Ti2PdNiSi2 (P21/m)

Ti2PdNiSi2 was modelled from Ti2RuNiSi2 (P21/m; itself made from TiNiSi by substitution) by replacing Ru by Pd.

The geometry is from PBE (420 eV cutoff) under symmetry constraints. Values from the machine-learned potential PET-OMat-S and r2SCAN follow a separate relaxation.

Computing times, on virtual CPUs of a shared Intel Xeon (Granite Rapids) server
Method | k-points | One run
PBE | 5×8×4 | 93 s on 1 CPU
r2SCAN | 5×8×4 | 85 s on 1 CPU
PET-OMat-S | n/a | under 1 s on 1 CPU
One run is the wall time to compute the 12-atom cell from scratch, at fixed geometry with those k-points, plus any analysis of its bands, orbitals and charges, which differs between methods.

The density of states is a broadened average over interpolated bands, and can be 20% or more from the value at the Fermi level itself. The properties listed below are for a state with no moment on Ni. A review of the runs doubts the density of states, as the average over energy may be far from the value at the Fermi level itself, and can even change the other way.

Monoclinic, P21/m (No. 11), with a = 6.269 Å, b = 3.724 Å, c = 7.238 Å, β = 90.8°
Si 2e (0.247, 3/4, 0.363), 2e (0.269, 1/4, 0.887)
Ti 2e (0.025, 1/4, 0.173), 2e (0.527, 1/4, 0.315)
Ni 2e (0.361, 3/4, 0.057)
Pd 2e (0.149, 1/4, 0.564)

Property | PBE | PET-OMat-S | r2SCAN
Formation energy (eV/atom) | −0.847 | −0.828 | −0.870
Volume per atom (Å³) | 14.08 | 14.07 | 13.82
Bulk modulus (GPa) | 169 | 165 | n/a
Density of states within 0.4 eV of E_F (states/eV per atom) | 0.54 | n/a | 0.45
Shear modulus (GPa) | 94 | 83 | n/a

It has no band gap in PBE, and the states at the Fermi level are mainly Ti d.

At 0 K, PET-OMat-S finds no imaginary vibration in a supercell of 48 atoms.